Relaxed structures: CdIn2S2Se2

One point defect at a time was put into CdIn2S2Se2: Cd vacancy; In vacancy (site 1 of 2). The perfect cell has 35 atoms. Its lattice was held, and the atoms relaxed.

CdIn2S2Se2 (C2), relaxed in PBEsol:
{"group": "C2", "cell": {"a": 8.056, "b": 11.277, "c": 5.722, "beta": 134.02}, "sites": [["Cd", "2a", 0, 0.0008, 0], ["In", "2a", 0, 0.4979, 0], ["In", "2b", 0, 0.7437, 0.5], ["S", "4c", 0.2451, 0.1314, 0.9791], ["Se", "4c", 0.2186, 0.3573, 0.4965]]}

A neutral Cd vacancy in CdIn2S2Se2 (C2), 35-atom cell, spin-polarized, relaxed in r2SCAN:
{"group": "C2", "cell": {"a": 18.473, "b": 11.383, "c": 12.922, "beta": 134.28}, "sites": [["Cd", "4c", 0.0978, 0.5049, 0.7976], ["Cd", "4c", 0.2006, 0.0012, 0.6016], ["In", "2a", 0, 0.4978, 0], ["In", "2b", 0, 0.2433, 0.5], ["In", "4c", 0.098, 0.7533, 0.2896], ["In", "4c", 0.1047, 0.9977, 0.8096], ["In", "4c", 0.1971, 0.5041, 0.596], ["In", "4c", 0.1977, 0.2362, 0.103], ["S", "4c", 0.0518, 0.6318, 0.9088], ["S", "4c", 0.0625, 0.0908, 0.9349], ["S", "4c", 0.1424, 0.6333, 0.686], ["S", "4c", 0.1514, 0.1293, 0.7081], ["S", "4c", 0.2466, 0.633, 0.4971], ["Se", "4c", 0.0429, 0.8638, 0.401], ["Se", "4c", 0.0569, 0.3591, 0.3939], ["Se", "4c", 0.1425, 0.3591, 0.2079], ["Se", "4c", 0.156, 0.8742, 0.1843], ["Se", "4c", 0.2482, 0.3568, 0.9907]]}

A neutral Cd vacancy in CdIn2S2Se2 (C2), 35-atom cell, spin-polarized, relaxed in PBEsol:
{"group": "C2", "cell": {"a": 18.183, "b": 11.277, "c": 12.717, "beta": 134.21}, "sites": [["Cd", "4c", 0.0966, 0.5049, 0.7961], ["Cd", "4c", 0.2002, 0.0017, 0.6015], ["In", "2a", 0, 0.4979, 0], ["In", "2b", 0, 0.2437, 0.5], ["In", "4c", 0.0982, 0.7551, 0.2877], ["In", "4c", 0.105, 0.9966, 0.8107], ["In", "4c", 0.1984, 0.5042, 0.5976], ["In", "4c", 0.1986, 0.2358, 0.1045], ["S", "4c", 0.0557, 0.6344, 0.9133], ["S", "4c", 0.0631, 0.0854, 0.9415], ["S", "4c", 0.1374, 0.6361, 0.6801], ["S", "4c", 0.1549, 0.1317, 0.7133], ["S", "4c", 0.2499, 0.6361, 0.5002], ["Se", "4c", 0.0422, 0.8613, 0.4043], ["Se", "4c", 0.0587, 0.3571, 0.3915], ["Se", "4c", 0.1421, 0.357, 0.212], ["Se", "4c", 0.1532, 0.8774, 0.1762], ["Se", "4c", 0.2474, 0.3535, 0.9853]]}

A neutral In vacancy (site 1 of 2) in CdIn2S2Se2 (C2), 35-atom cell, spin-polarized, relaxed in r2SCAN:
{"group": "C2", "cell": {"a": 18.473, "b": 11.383, "c": 12.922, "beta": 134.28}, "sites": [["Cd", "2b", 0, 0.5974, 0.5], ["Cd", "4c", 0.0906, 0.1155, 0.2921], ["Cd", "4c", 0.1936, 0.5961, 0.0816], ["In", "2a", 0, 0.8391, 0], ["In", "4c", 0.1027, 0.5999, 0.3095], ["In", "4c", 0.1144, 0.3299, 0.8073], ["In", "4c", 0.1846, 0.8674, 0.5983], ["In", "4c", 0.2053, 0.103, 0.1149], ["S", "4c", 0.0076, 0.1643, 0.6359], ["S", "4c", 0.0463, 0.7333, 0.3956], ["S", "4c", 0.1484, 0.7179, 0.1994], ["S", "4c", 0.1594, 0.2428, 0.2094], ["S", "4c", 0.2315, 0.734, 0.9644], ["Se", "4c", 0.04, 0.4516, 0.8876], ["Se", "4c", 0.0597, 0.967, 0.907], ["Se", "4c", 0.1288, 0.986, 0.7173], ["Se", "4c", 0.1568, 0.4546, 0.6863], ["Se", "4c", 0.2437, 0.9691, 0.4869]]}

A neutral In vacancy (site 1 of 2) in CdIn2S2Se2 (C2), 35-atom cell, spin-polarized, relaxed in PBEsol:
{"group": "C2", "cell": {"a": 18.183, "b": 11.277, "c": 12.717, "beta": 134.21}, "sites": [["Cd", "2b", 0, 0.5979, 0.5], ["Cd", "4c", 0.0904, 0.114, 0.2919], ["Cd", "4c", 0.1936, 0.5966, 0.0805], ["In", "2a", 0, 0.8382, 0], ["In", "4c", 0.1026, 0.5994, 0.3096], ["In", "4c", 0.1157, 0.3308, 0.8094], ["In", "4c", 0.185, 0.8681, 0.5992], ["In", "4c", 0.205, 0.1036, 0.1154], ["S", "4c", 0.0091, 0.1622, 0.6357], ["S", "4c", 0.0426, 0.7357, 0.3912], ["S", "4c", 0.1525, 0.7198, 0.2037], ["S", "4c", 0.1543, 0.2453, 0.2048], ["S", "4c", 0.227, 0.7369, 0.9583], ["Se", "4c", 0.0398, 0.4494, 0.8926], ["Se", "4c", 0.0612, 0.9638, 0.9043], ["Se", "4c", 0.1257, 0.9881, 0.7187], ["Se", "4c", 0.1574, 0.453, 0.6826], ["Se", "4c", 0.2443, 0.9661, 0.4827]]}
